Relaxed structures: BiAlO3

Biaxial strain was applied to BiAlO3 in the (0001) plane. Positive strain is tensile. Indices refer to the conventional cell of the ordered crystal (R3m). The atoms and the rest of the lattice relaxed, so that the only stress is the imposed one.

BiAlO3 (R3m), unstable to distortion according to a learned potential, relaxed in revPBE (GPAW):
{"group": "R3m", "cell": {"a": 5.474, "c": 6.895}, "sites": [["Al", "3a", 0, 0, 0.9496], ["Bi", "3a", 0, 0, 0.5135], ["O", "9b", 0.0116, 0.5058, 0.4214]]}

BiAlO3 (R3m), unstable to distortion according to a learned potential, relaxed in revTPSS (VASP):
{"group": "R3m", "cell": {"a": 5.353, "c": 6.683}, "sites": [["Al", "3a", 0, 0, 0.9484], ["Bi", "3a", 0, 0, 0.4983], ["O", "9b", 0.0105, 0.5052, 0.4268]]}

BiAlO3 (R3m), -2.4% biaxial strain in the (0001) plane, relaxed in r2SCAN (VASP) (doubtful):
{"group": "R3m", "cell": {"a": 5.24, "c": 6.763}, "sites": [["Al", "3a", 0, 0, 0.9469], ["Bi", "3a", 0, 0, 0.5022], ["O", "9b", 0.0095, 0.5047, 0.426]]}

BiAlO3 (R3m), -2.4% biaxial strain in the (0001) plane, relaxed in PBEsol (Quantum ESPRESSO):
{"group": "R3m", "cell": {"a": 5.22, "c": 6.744}, "sites": [["Al", "3a", 0, 0, 0.9462], ["Bi", "3a", 0, 0, 0.4972], ["O", "9b", 0.0089, 0.5045, 0.4279]]}

BiAlO3 (R3m), -2.4% biaxial strain in the (0001) plane, relaxed in revPBE (GPAW):
{"group": "R3m", "cell": {"a": 5.343, "c": 6.93}, "sites": [["Al", "3a", 0, 0, 0.947], ["Bi", "3a", 0, 0, 0.5094], ["O", "9b", 0.0102, 0.5051, 0.4236]]}

BiAlO3 (R3m), -2.4% biaxial strain in the (0001) plane, relaxed in revTPSS (VASP):
{"group": "R3m", "cell": {"a": 5.225, "c": 6.734}, "sites": [["Al", "3a", 0, 0, 0.9464], ["Bi", "3a", 0, 0, 0.4945], ["O", "9b", 0.0087, 0.5044, 0.4288]]}

BiAlO3 (R3m), -2.4% biaxial strain in the (0001) plane, relaxed in LDA (SIESTA):
{"group": "R3m", "cell": {"a": 5.168, "c": 6.645}, "sites": [["Al", "3a", 0, 0, 0.9461], ["Bi", "3a", 0, 0, 0.4842], ["O", "9b", 0.0071, 0.5035, 0.4323]]}

BiAlO3 (R3m), -1.2% biaxial strain in the (0001) plane, relaxed in r2SCAN (VASP) (doubtful):
{"group": "R3m", "cell": {"a": 5.305, "c": 6.739}, "sites": [["Al", "3a", 0, 0, 0.948], ["Bi", "3a", 0, 0, 0.5041], ["O", "9b", 0.0103, 0.5051, 0.425]]}

BiAlO3 (R3m), -1.2% biaxial strain in the (0001) plane, relaxed in PBEsol (Quantum ESPRESSO):
{"group": "R3m", "cell": {"a": 5.284, "c": 6.716}, "sites": [["Al", "3a", 0, 0, 0.9473], ["Bi", "3a", 0, 0, 0.499], ["O", "9b", 0.0098, 0.5049, 0.427]]}

BiAlO3 (R3m), -1.2% biaxial strain in the (0001) plane, relaxed in revPBE (GPAW):
{"group": "R3m", "cell": {"a": 5.409, "c": 6.91}, "sites": [["Al", "3a", 0, 0, 0.9483], ["Bi", "3a", 0, 0, 0.5114], ["O", "9b", 0.0109, 0.5055, 0.4225]]}

BiAlO3 (R3m), -1.2% biaxial strain in the (0001) plane, relaxed in revTPSS (VASP):
{"group": "R3m", "cell": {"a": 5.289, "c": 6.707}, "sites": [["Al", "3a", 0, 0, 0.9474], ["Bi", "3a", 0, 0, 0.4964], ["O", "9b", 0.0096, 0.5048, 0.4278]]}

BiAlO3 (R3m), -1.2% biaxial strain in the (0001) plane, relaxed in LDA (SIESTA):
{"group": "R3m", "cell": {"a": 5.232, "c": 6.615}, "sites": [["Al", "3a", 0, 0, 0.9469], ["Bi", "3a", 0, 0, 0.4859], ["O", "9b", 0.0078, 0.5039, 0.4315]]}

BiAlO3 (R3m), +1.2% biaxial strain in the (0001) plane, relaxed in r2SCAN (VASP) (doubtful):
{"group": "R3m", "cell": {"a": 5.434, "c": 6.699}, "sites": [["Al", "3a", 0, 0, 0.9505], ["Bi", "3a", 0, 0, 0.508], ["O", "9b", 0.0118, 0.5059, 0.4229]]}

BiAlO3 (R3m), +1.2% biaxial strain in the (0001) plane, relaxed in PBEsol (Quantum ESPRESSO):
{"group": "R3m", "cell": {"a": 5.413, "c": 6.669}, "sites": [["Al", "3a", 0, 0, 0.9495], ["Bi", "3a", 0, 0, 0.5027], ["O", "9b", 0.0115, 0.5057, 0.425]]}

BiAlO3 (R3m), +1.2% biaxial strain in the (0001) plane, relaxed in revPBE (GPAW):
{"group": "R3m", "cell": {"a": 5.54, "c": 6.882}, "sites": [["Al", "3a", 0, 0, 0.951], ["Bi", "3a", 0, 0, 0.5155], ["O", "9b", 0.0122, 0.5061, 0.4202]]}

BiAlO3 (R3m), +1.2% biaxial strain in the (0001) plane, relaxed in revTPSS (VASP):
{"group": "R3m", "cell": {"a": 5.418, "c": 6.661}, "sites": [["Al", "3a", 0, 0, 0.9495], ["Bi", "3a", 0, 0, 0.5003], ["O", "9b", 0.0113, 0.5056, 0.4258]]}

BiAlO3 (R3m), +1.2% biaxial strain in the (0001) plane, relaxed in LDA (SIESTA):
{"group": "R3m", "cell": {"a": 5.359, "c": 6.565}, "sites": [["Al", "3a", 0, 0, 0.9486], ["Bi", "3a", 0, 0, 0.4896], ["O", "9b", 0.0095, 0.5047, 0.4297]]}

BiAlO3 (R3m), +2.4% biaxial strain in the (0001) plane, relaxed in r2SCAN (VASP) (doubtful):
{"group": "R3m", "cell": {"a": 5.498, "c": 6.682}, "sites": [["Al", "3a", 0, 0, 0.0482], ["Bi", "3a", 0, 0, 0.4901], ["O", "9b", 0.1729, 0.3458, 0.9115]]}

BiAlO3 (R3m), +2.4% biaxial strain in the (0001) plane, relaxed in PBEsol (Quantum ESPRESSO):
{"group": "R3m", "cell": {"a": 5.477, "c": 6.649}, "sites": [["Al", "3a", 0, 0, 0.0494], ["Bi", "3a", 0, 0, 0.4955], ["O", "9b", 0.1728, 0.3456, 0.9093]]}

BiAlO3 (R3m), +2.4% biaxial strain in the (0001) plane, relaxed in revPBE (GPAW):
{"group": "R3m", "cell": {"a": 5.606, "c": 6.873}, "sites": [["Al", "3a", 0, 0, 0.9525], ["Bi", "3a", 0, 0, 0.5176], ["O", "9b", 0.0128, 0.5064, 0.419]]}

BiAlO3 (R3m), +2.4% biaxial strain in the (0001) plane, relaxed in revTPSS (VASP):
{"group": "R3m", "cell": {"a": 5.482, "c": 6.642}, "sites": [["Al", "3a", 0, 0, 0.0494], ["Bi", "3a", 0, 0, 0.4978], ["O", "9b", 0.1727, 0.3454, 0.9085]]}

BiAlO3 (R3m), +2.4% biaxial strain in the (0001) plane, relaxed in LDA (SIESTA):
{"group": "R3m", "cell": {"a": 5.423, "c": 6.544}, "sites": [["Al", "3a", 0, 0, 0.0505], ["Bi", "3a", 0, 0, 0.5085], ["O", "9b", 0.1718, 0.3437, 0.9046]]}

BiAlO3 (R3m), +2.4% biaxial strain in the (0001) plane, other dimensions held, relaxed in r2SCAN (VASP) (doubtful):
{"group": "R3m", "cell": {"a": 5.498, "c": 6.717}, "sites": [["Al", "3a", 0, 0, 0.0483], ["Bi", "3a", 0, 0, 0.4889], ["O", "9b", 0.1728, 0.3457, 0.9119]]}

BiAlO3 (R3m), +2.4% biaxial strain in the (0001) plane, other dimensions held, relaxed in PBEsol (Quantum ESPRESSO):
{"group": "R3m", "cell": {"a": 5.477, "c": 6.691}, "sites": [["Al", "3a", 0, 0, 0.0495], ["Bi", "3a", 0, 0, 0.4938], ["O", "9b", 0.1727, 0.3455, 0.9098]]}

BiAlO3 (R3m), +2.4% biaxial strain in the (0001) plane, other dimensions held, relaxed in revPBE (GPAW):
{"group": "R3m", "cell": {"a": 5.606, "c": 6.895}, "sites": [["Al", "3a", 0, 0, 0.9526], ["Bi", "3a", 0, 0, 0.5184], ["O", "9b", 0.0127, 0.5063, 0.4187]]}

BiAlO3 (R3m), +2.4% biaxial strain in the (0001) plane, other dimensions held, relaxed in revTPSS (VASP):
{"group": "R3m", "cell": {"a": 5.482, "c": 6.683}, "sites": [["Al", "3a", 0, 0, 0.0496], ["Bi", "3a", 0, 0, 0.4962], ["O", "9b", 0.1727, 0.3454, 0.909]]}

BiAlO3 (R3m), +2.4% biaxial strain in the (0001) plane, other dimensions held, relaxed in LDA (SIESTA):
{"group": "R3m", "cell": {"a": 5.423, "c": 6.589}, "sites": [["Al", "3a", 0, 0, 0.0507], ["Bi", "3a", 0, 0, 0.5065], ["O", "9b", 0.1719, 0.3437, 0.9052]]}
